Hexagonal TiMo2 from first principles

TiMo2 was modelled from TiCr2 (P63/mmc) by replacing Cr by Mo.

Method
Our DFT code relaxed the cell in r2SCAN, with our DFT code's soft PAW datasets, plane waves to 500 eV, Gaussian smearing of 0.1 eV. A copy was also relaxed with the hybrid HSE06 (our DFT code), PBEsol (our DFT code) and the machine-learned potential PET-OMat-S.

Computing times, on virtual CPUs of a shared AMD EPYC server
Method | k-points | One run
r2SCAN (our DFT code) | 8×8×4 | 57 s on 1 CPU
r2SCAN (VASP) | 8×8×4 | not given
PBEsol (our DFT code) | 8×8×4 | 35 s on 1 CPU
rMS-RPBEl (VASP) | 8×8×4 | not given
r2SCAN+rVV10 (our DFT code) | 8×8×4 | 37 s on 1 CPU
HSE06 (our DFT code) | 8×8×4 | 43 s on 12 CPUs
PET-OMat-S | n/a | under 1 s on 1 CPU
One run is the wall time to compute the 12-atom cell from scratch, at fixed geometry with those k-points, plus any analysis of its bands, orbitals and charges, which differs between methods.

HSE06 tends to make a metal's bands too wide and its moments too large, so a GGA is often nearer to measurement. The density of states is a broadened average over interpolated bands, and can be 20% or more from the value at the Fermi level itself.

Structure
{"space_group": "P63/mmc (No. 194)", "abc_angstrom": [5.266, 5.266, 8.387], "angles": [90, 90, 120], "sites": [["Ti", "4f", 0.3333, 0.6667, 0.0595], ["Mo", "2a", 0, 0, 0], ["Mo", "6h", 0.341, 0.1705, 0.25]]}

Stability
At 0 K, PBEsol finds no imaginary vibration at the zone centre. In r2SCAN it is unstable against its elements.

Properties
Property | r2SCAN | HSE06 | PBEsol | PET-OMat-S
Formation energy (eV/atom) | 0.023 | 0.040 | 0.030 | 0.029
Volume per atom (Å³) | 16.78 | 16.55 | 16.44 | 16.90
Bulk modulus (GPa) | n/a | 215 | 208 | 190
Density of states within 0.4 eV of E_F (states/eV per atom) | 0.69 | 0.48 | 0.78 | n/a
Shear modulus (GPa) | n/a | 71 | 63 | 53
Debye temperature from elasticity (K) | n/a | 392 | 370 | 341
Highest phonon at Γ (cm⁻¹) | n/a | 350 | 349 | 341

It has no band gap in r2SCAN, and the states at the Fermi level are mainly Mo d and Ti d. It has none in HSE06 either.

Experiment
A sample of this composition has been made, with a cell that fits Im-3m (quoted by Blazina et al., 1982).